Relaxed structures: HfB2

In HfB2, one B atom in 16 was replaced by F, Br or Te. All runs used one cell of 24 atoms, in which the atoms and the lattice relaxed.

F substituting for B in HfB2 (P6/mmm), 1 in 16, relaxed in r2SCAN:
24
Lattice="6.3918 0 0 -3.1959 5.5038 0.0202 0 0.0253 6.966" pbc="T T T"
Hf 3.193 5.493 0.022
B 1.707 0.793 1.659
B 4.679 0.793 1.659
B 3.193 1.782 1.715
B 3.193 3.619 1.725
B -0.003 3.841 1.722
B -1.59 4.559 1.747
B 1.584 4.559 1.747
F -0.003 2.413 2.204
Hf 1.675 2.764 3.544
Hf 4.711 2.764 3.544
Hf -0.003 5.506 3.483
Hf 3.193 5.472 3.482
B 1.586 0.911 5.201
B 4.801 0.911 5.201
B -0.003 1.835 5.235
B 3.193 1.827 5.217
B -0.003 3.658 5.19
B 3.193 3.688 5.242
B -1.602 4.595 5.233
B 1.596 4.595 5.233
Hf 1.636 2.742 6.918
Hf 4.751 2.742 6.918
Hf -0.003 5.481 6.926

F substituting for B in HfB2 (P6/mmm), 1 in 16, relaxed in PBEsol:
24
Lattice="6.3486 0 0 -3.1743 5.5024 0.0065 0 0.0082 6.8891" pbc="T T T"
B 1.692 0.791 1.684
B 4.651 0.791 1.684
B 3.171 1.787 1.705
B 3.171 3.615 1.709
B -0.003 3.887 1.709
B -1.594 4.564 1.722
B 1.588 4.564 1.722
F -0.003 2.42 1.952
Hf 1.638 2.736 3.481
Hf 4.705 2.736 3.481
Hf -0.003 5.487 3.458
Hf 3.171 5.456 3.451
B -0.003 3.641 5.145
B 1.578 0.895 5.155
B 4.765 0.895 5.155
B -0.003 1.816 5.165
B 3.171 1.813 5.157
B 3.171 3.663 5.171
B -1.59 4.571 5.167
B 1.584 4.571 5.167
Hf 1.625 2.728 6.845
Hf 4.718 2.728 6.845
Hf -0.003 5.474 6.848
Hf 3.171 5.484 6.888

F substituting for B in HfB2 (P6/mmm), 1 in 16, relaxed in r2SCAN+SOC:
24
Lattice="6.3888 0 0 -3.1944 5.5031 0.0193 0 0.0242 6.9587" pbc="T T T"
Hf 3.192 5.491 0.021
B 1.706 0.793 1.659
B 4.677 0.793 1.659
B 3.192 1.782 1.713
B 3.192 3.618 1.723
B -0.003 3.843 1.72
B -1.589 4.559 1.745
B 1.584 4.559 1.745
F -0.003 2.415 2.194
Hf 1.674 2.762 3.539
Hf 4.709 2.762 3.539
Hf -0.003 5.504 3.48
Hf 3.192 5.47 3.479
B 1.585 0.91 5.196
B 4.798 0.91 5.196
B -0.003 1.834 5.228
B 3.192 1.826 5.211
B -0.003 3.657 5.184
B 3.192 3.686 5.235
B -1.601 4.593 5.228
B 1.595 4.593 5.228
Hf 1.635 2.741 6.911
Hf 4.748 2.741 6.911
Hf -0.003 5.48 6.918

F substituting for B in HfB2 (P6/mmm), 1 in 16, relaxed in HSE06:
24
Lattice="6.4096 0 0 -3.2048 5.4986 0.022 0 0.0276 6.9429" pbc="T T T"
Hf 3.202 5.494 0.032
B 1.71 0.796 1.652
B 4.694 0.796 1.652
B 3.202 1.774 1.706
B 3.202 3.615 1.719
B -0.003 3.822 1.72
B -1.589 4.554 1.743
B 1.584 4.554 1.743
F -0.003 2.416 2.212
Hf 1.681 2.763 3.526
Hf 4.723 2.763 3.526
Hf -0.003 5.502 3.464
Hf 3.202 5.478 3.461
B 1.589 0.913 5.182
B 4.815 0.913 5.182
B -0.003 1.836 5.222
B 3.202 1.827 5.199
B -0.003 3.657 5.171
B 3.202 3.687 5.223
B -1.606 4.593 5.218
B 1.6 4.593 5.218
Hf 1.641 2.74 6.901
Hf 4.762 2.74 6.901
Hf -0.003 5.475 6.916

Br substituting for B in HfB2 (P6/mmm), 1 in 16, relaxed in r2SCAN (doubtful: the cell, or its vacuum, may be too small for this result):
{"group": "P-6m2", "cell": {"a": 6.418, "c": 7.292}, "sites": [["B", "1b", 0, 0, 0.5], ["B", "1e", "2/3", "1/3", 0], ["B", "1f", "2/3", "1/3", 0.5], ["B", "3j", 0.2389, 0.4777, 0], ["B", "3j", 0.5076, 0.0152, 0], ["B", "3k", 0.1634, 0.3267, 0.5], ["B", "3k", 0.5021, 0.0041, 0.5], ["Br", "1a", 0, 0, 0], ["Hf", "2h", "1/3", "2/3", 0.2877], ["Hf", "6n", 0.3441, 0.1721, 0.2649]]}

Br substituting for B in HfB2 (P6/mmm), 1 in 16, relaxed in PBEsol:
{"group": "P-6m2", "cell": {"a": 6.408, "c": 7.019}, "sites": [["B", "1b", 0, 0, 0.5], ["B", "1e", "2/3", "1/3", 0], ["B", "1f", "2/3", "1/3", 0.5], ["B", "3j", 0.2004, 0.4007, 0], ["B", "3j", 0.502, 0.0039, 0], ["B", "3k", 0.001, 0.5005, 0.5], ["B", "3k", 0.1656, 0.3311, 0.5], ["Br", "1a", 0, 0, 0], ["Hf", "2h", "1/3", "2/3", 0.2656], ["Hf", "6n", 0.3448, 0.1724, 0.2601]]}

Br substituting for B in HfB2 (P6/mmm), 1 in 16, relaxed in r2SCAN+SOC (doubtful: the cell, or its vacuum, may be too small for this result):
{"group": "P-6m2", "cell": {"a": 6.417, "c": 7.285}, "sites": [["B", "1b", 0, 0, 0.5], ["B", "1e", "2/3", "1/3", 0], ["B", "1f", "2/3", "1/3", 0.5], ["B", "3j", 0.239, 0.478, 0], ["B", "3j", 0.5076, 0.0153, 0], ["B", "3k", 0.1634, 0.3268, 0.5], ["B", "3k", 0.5021, 0.0041, 0.5], ["Br", "1a", 0, 0, 0], ["Hf", "2h", "1/3", "2/3", 0.2878], ["Hf", "6n", 0.3441, 0.172, 0.265]]}

Br substituting for B in HfB2 (P6/mmm), 1 in 16, relaxed in HSE06 (doubtful: the cell, or its vacuum, may be too small for this result):
{"group": "P-6m2", "cell": {"a": 6.411, "c": 7.29}, "sites": [["B", "1b", 0, 0, 0.5], ["B", "1e", "2/3", "1/3", 0], ["B", "1f", "2/3", "1/3", 0.5], ["B", "3j", 0.2388, 0.4775, 0], ["B", "3j", 0.5077, 0.0154, 0], ["B", "3k", 0.1635, 0.3271, 0.5], ["B", "3k", 0.502, 0.004, 0.5], ["Br", "1a", 0, 0, 0], ["Hf", "2h", "1/3", "2/3", 0.2876], ["Hf", "6n", 0.3435, 0.1718, 0.2646]]}

Te substituting for B in HfB2 (P6/mmm), 1 in 16, relaxed in r2SCAN:
{"group": "P-6m2", "cell": {"a": 6.443, "c": 7.19}, "sites": [["B", "1b", 0, 0, 0.5], ["B", "1e", "2/3", "1/3", 0], ["B", "1f", "2/3", "1/3", 0.5], ["B", "3j", 0.1943, 0.3886, 0], ["B", "3j", 0.5002, 0.0004, 0], ["B", "3k", 0.0022, 0.5011, 0.5], ["B", "3k", 0.1654, 0.3308, 0.5], ["Hf", "2h", "1/3", "2/3", 0.2614], ["Hf", "6n", 0.3486, 0.1743, 0.2682], ["Te", "1a", 0, 0, 0]]}

Te substituting for B in HfB2 (P6/mmm), 1 in 16, relaxed in PBEsol:
{"group": "P-6m2", "cell": {"a": 6.43, "c": 7.085}, "sites": [["B", "1b", 0, 0, 0.5], ["B", "1e", "2/3", "1/3", 0], ["B", "1f", "2/3", "1/3", 0.5], ["B", "3j", 0.1939, 0.3877, 0], ["B", "3j", 0.5008, 0.0016, 0], ["B", "3k", 0.002, 0.501, 0.5], ["B", "3k", 0.1653, 0.3307, 0.5], ["Hf", "2h", "1/3", "2/3", 0.26], ["Hf", "6n", 0.3485, 0.1743, 0.266], ["Te", "1a", 0, 0, 0]]}

Te substituting for B in HfB2 (P6/mmm), 1 in 16, relaxed in r2SCAN+SOC:
{"group": "P-6m2", "cell": {"a": 6.441, "c": 7.186}, "sites": [["B", "1b", 0, 0, 0.5], ["B", "1e", "2/3", "1/3", 0], ["B", "1f", "2/3", "1/3", 0.5], ["B", "3j", 0.1944, 0.3889, 0], ["B", "3j", 0.5002, 0.0005, 0], ["B", "3k", 0.0022, 0.5011, 0.5], ["B", "3k", 0.1654, 0.3308, 0.5], ["Hf", "2h", "1/3", "2/3", 0.2617], ["Hf", "6n", 0.3486, 0.1743, 0.2683], ["Te", "1a", 0, 0, 0]]}

Te substituting for B in HfB2 (P6/mmm), 1 in 16, relaxed in HSE06:
{"group": "P-6m2", "cell": {"a": 6.436, "c": 7.18}, "sites": [["B", "1b", 0, 0, 0.5], ["B", "1e", "2/3", "1/3", 0], ["B", "1f", "2/3", "1/3", 0.5], ["B", "3j", 0.194, 0.388, 0], ["B", "3j", 0.5003, 0.0006, 0], ["B", "3k", 0.0022, 0.5011, 0.5], ["B", "3k", 0.1655, 0.331, 0.5], ["Hf", "2h", "1/3", "2/3", 0.2606], ["Hf", "6n", 0.3481, 0.174, 0.2673], ["Te", "1a", 0, 0, 0]]}
